Relaxed structures: Ni3Sn2Bi2

Biaxial strain was applied to Ni3Sn2Bi2 in the (001) plane. Positive strain is tensile. Indices refer to the conventional cell of the ordered crystal (C2/m). The atoms and the rest of the lattice relaxed, so that the only stress is the imposed one.

Ni3Sn2Bi2 (C2/m), relaxed in WC (SIESTA):
{"group": "C2/m", "cell": {"a": 12.454, "b": 4.116, "c": 5.5, "beta": 107.22}, "sites": [["Bi", "4i", 0.1668, 0, 0.8021], ["Ni", "2a", 0, 0, 0], ["Ni", "4i", 0.2155, 0, 0.3371], ["Sn", "4i", 0.0738, 0.5, 0.3059]]}

Ni3Sn2Bi2 (C2/m), +1.5% biaxial strain in the (001) plane, relaxed in r2SCAN (VASP):
{"group": "C2/m", "cell": {"a": 12.676, "b": 4.165, "c": 5.416, "beta": 106.34}, "sites": [["Bi", "4i", 0.1679, 0, 0.8025], ["Ni", "2a", 0, 0, 0], ["Ni", "4i", 0.2155, 0, 0.3343], ["Sn", "4i", 0.0748, 0.5, 0.3052]]}

Ni3Sn2Bi2 (C2/m), +1.5% biaxial strain in the (001) plane, relaxed in WC (SIESTA):
{"group": "C2/m", "cell": {"a": 12.644, "b": 4.177, "c": 5.446, "beta": 108.03}, "sites": [["Bi", "4i", 0.1656, 0, 0.8016], ["Ni", "2a", 0, 0, 0], ["Ni", "4i", 0.2164, 0, 0.3367], ["Sn", "4i", 0.0758, 0.5, 0.3043]]}

Ni3Sn2Bi2 (C2/m), +3% biaxial strain in the (001) plane, relaxed in r2SCAN (VASP):
{"group": "C2/m", "cell": {"a": 12.863, "b": 4.227, "c": 5.37, "beta": 107.27}, "sites": [["Bi", "4i", 0.1669, 0, 0.8022], ["Ni", "2a", 0, 0, 0], ["Ni", "4i", 0.2166, 0, 0.3347], ["Sn", "4i", 0.0766, 0.5, 0.3041]]}

Ni3Sn2Bi2 (C2/m), +3% biaxial strain in the (001) plane, relaxed in PBEsol (VASP):
{"group": "C2/m", "cell": {"a": 12.779, "b": 4.208, "c": 5.357, "beta": 108.38}, "sites": [["Bi", "4i", 0.1647, 0, 0.7992], ["Ni", "2a", 0, 0, 0], ["Ni", "4i", 0.2174, 0, 0.3332], ["Sn", "4i", 0.0784, 0.5, 0.3014]]}

Ni3Sn2Bi2 (C2/m), +3% biaxial strain in the (001) plane, relaxed in WC (SIESTA):
{"group": "C2/m", "cell": {"a": 12.832, "b": 4.239, "c": 5.403, "beta": 108.96}, "sites": [["Bi", "4i", 0.1643, 0, 0.8002], ["Ni", "2a", 0, 0, 0], ["Ni", "4i", 0.2173, 0, 0.3356], ["Sn", "4i", 0.0783, 0.5, 0.3018]]}

Ni3Sn2Bi2 (C2/m), +4.5% biaxial strain in the (001) plane, relaxed in r2SCAN (VASP) (doubtful: the cell's symmetry or starting geometry may have kept it from a lower structure):
{"group": "C2/m", "cell": {"a": 13.049, "b": 4.288, "c": 5.329, "beta": 108.2}, "sites": [["Bi", "4i", 0.1659, 0, 0.8014], ["Ni", "2a", 0, 0, 0], ["Ni", "4i", 0.2178, 0, 0.3353], ["Sn", "4i", 0.0786, 0.5, 0.3024]]}

Ni3Sn2Bi2 (C2/m), +4.5% biaxial strain in the (001) plane, relaxed in PBEsol (VASP) (doubtful: the cell's symmetry or starting geometry may have kept it from a lower structure):
{"group": "C2/m", "cell": {"a": 12.966, "b": 4.269, "c": 5.331, "beta": 109.57}, "sites": [["Bi", "4i", 0.1632, 0, 0.7973], ["Ni", "2a", 0, 0, 0], ["Ni", "4i", 0.2182, 0, 0.3326], ["Sn", "4i", 0.0814, 0.5, 0.2979]]}

Ni3Sn2Bi2 (C2/m), +4.5% biaxial strain in the (001) plane, other dimensions held, relaxed in r2SCAN (VASP):
{"group": "C2/m", "cell": {"a": 13.052, "b": 4.288, "c": 5.492, "beta": 106.1}, "sites": [["Bi", "4i", 0.1686, 0, 0.8046], ["Ni", "2a", 0, 0, 0], ["Ni", "4i", 0.2172, 0, 0.3348], ["Sn", "4i", 0.0786, 0.5, 0.3022]]}

Ni3Sn2Bi2 (C2/m), +4.5% biaxial strain in the (001) plane, other dimensions held, relaxed in PBEsol (VASP):
{"group": "C2/m", "cell": {"a": 12.964, "b": 4.269, "c": 5.472, "beta": 107.15}, "sites": [["Bi", "4i", 0.1661, 0, 0.8016], ["Ni", "2a", 0, 0, 0], ["Ni", "4i", 0.2183, 0, 0.3337], ["Sn", "4i", 0.0812, 0.5, 0.2979]]}

Ni3Sn2Bi2 (C2/m), +4.5% biaxial strain in the (001) plane, other dimensions held, relaxed in WC (SIESTA):
{"group": "C2/m", "cell": {"a": 13.017, "b": 4.301, "c": 5.521, "beta": 107.89}, "sites": [["Bi", "4i", 0.1651, 0, 0.8025], ["Ni", "2a", 0, 0, 0], ["Ni", "4i", 0.2184, 0, 0.3368], ["Sn", "4i", 0.082, 0.5, 0.2973]]}
